Relaxed structures: ZrAu

In ZrAu, a fraction x of the Zr atoms was replaced by Sc. Every composition used one cell of 8 atoms with 4 of these sites, and the atoms and the lattice relaxed.

ZrAu (P4/nmm), relaxed in r2SCAN-L (VASP):
{"group": "P4/nmm", "origin": 2, "cell": {"a": 3.552, "c": 6.393}, "sites": [["Au", "2c", 0.25, 0.25, 0.6276], ["Zr", "2c", 0.25, 0.25, 0.1497]]}

Zr3ScAu4 (I4mm), relaxed in PBEsol (our DFT code):
{"group": "I4mm", "cell": {"a": 4.959, "c": 12.534}, "sites": [["Au", "2a", 0, 0, 0.0639], ["Au", "2a", 0, 0, 0.5642], ["Au", "4b", 0, 0.5, 0.4347], ["Sc", "2a", 0, 0, 0.8272], ["Zr", "2a", 0, 0, 0.3254], ["Zr", "4b", 0, 0.5, 0.1749]]}

Zr3ScAu4 (I4mm), relaxed in HSE06 (our DFT code):
{"group": "I4mm", "cell": {"a": 5.001, "c": 12.694}, "sites": [["Au", "2a", 0, 0, 0.0634], ["Au", "2a", 0, 0, 0.5637], ["Au", "4b", 0, 0.5, 0.4354], ["Sc", "2a", 0, 0, 0.8265], ["Zr", "2a", 0, 0, 0.3254], ["Zr", "4b", 0, 0.5, 0.175]]}

ZrScAu2 (P4mm), relaxed in r2SCAN (our DFT code):
{"group": "P4mm", "cell": {"a": 3.564, "c": 6.267}, "sites": [["Au", "1a", 0, 0, 0.3634], ["Au", "1b", 0.5, 0.5, 0.6313], ["Sc", "1b", 0.5, 0.5, 0.1574], ["Zr", "1a", 0, 0, 0.8479]]}

ZrScAu2 (P4mm), relaxed in PBEsol (our DFT code):
{"group": "P4mm", "cell": {"a": 3.517, "c": 6.225}, "sites": [["Au", "1a", 0, 0, 0.3656], ["Au", "1b", 0.5, 0.5, 0.6294], ["Sc", "1b", 0.5, 0.5, 0.156], ["Zr", "1a", 0, 0, 0.8489]]}

ZrScAu2 (P4mm), relaxed in r2SCAN-L (VASP):
{"group": "P4mm", "cell": {"a": 3.567, "c": 6.325}, "sites": [["Au", "1a", 0, 0, 0.3634], ["Au", "1b", 0.5, 0.5, 0.6311], ["Sc", "1b", 0.5, 0.5, 0.1554], ["Zr", "1a", 0, 0, 0.8501]]}

ZrScAu2 (P4mm), relaxed in HSE06 (our DFT code):
{"group": "P4mm", "cell": {"a": 3.558, "c": 6.292}, "sites": [["Au", "1a", 0, 0, 0.3662], ["Au", "1b", 0.5, 0.5, 0.6299], ["Sc", "1b", 0.5, 0.5, 0.1556], ["Zr", "1a", 0, 0, 0.8483]]}

ZrSc3Au4 (I4mm), relaxed in PBEsol (our DFT code):
{"group": "I4mm", "cell": {"a": 5.056, "c": 12.196}, "sites": [["Au", "2a", 0, 0, 0.4296], ["Au", "2a", 0, 0, 0.9287], ["Au", "4b", 0, 0.5, 0.07], ["Sc", "2a", 0, 0, 0.168], ["Sc", "4b", 0, 0.5, 0.3319], ["Zr", "2a", 0, 0, 0.6699]]}

ZrSc3Au4 (I4mm), relaxed in HSE06 (our DFT code):
{"group": "I4mm", "cell": {"a": 5.116, "c": 12.372}, "sites": [["Au", "2a", 0, 0, 0.4295], ["Au", "2a", 0, 0, 0.929], ["Au", "4b", 0, 0.5, 0.0706], ["Sc", "2a", 0, 0, 0.1658], ["Sc", "4b", 0, 0.5, 0.3339], ["Zr", "2a", 0, 0, 0.6668]]}

ScAu (P4/nmm), relaxed in r2SCAN (our DFT code):
{"group": "P4/nmm", "origin": 2, "cell": {"a": 3.72, "c": 5.909}, "sites": [["Au", "2c", 0.25, 0.25, 0.3377], ["Sc", "2c", 0.25, 0.25, 0.8213]]}

ScAu (P4/nmm), relaxed in PBEsol (our DFT code):
{"group": "P4/nmm", "origin": 2, "cell": {"a": 3.638, "c": 5.95}, "sites": [["Au", "2c", 0.25, 0.25, 0.3478], ["Sc", "2c", 0.25, 0.25, 0.8271]]}

ScAu (P4/nmm), relaxed in r2SCAN-L (VASP):
{"group": "P4/nmm", "origin": 2, "cell": {"a": 3.703, "c": 5.985}, "sites": [["Au", "2c", 0.25, 0.25, 0.343], ["Sc", "2c", 0.25, 0.25, 0.8273]]}

ScAu (P4/nmm), relaxed in HSE06 (our DFT code):
{"group": "P4/nmm", "origin": 2, "cell": {"a": 3.697, "c": 5.994}, "sites": [["Au", "2c", 0.25, 0.25, 0.3449], ["Sc", "2c", 0.25, 0.25, 0.822]]}
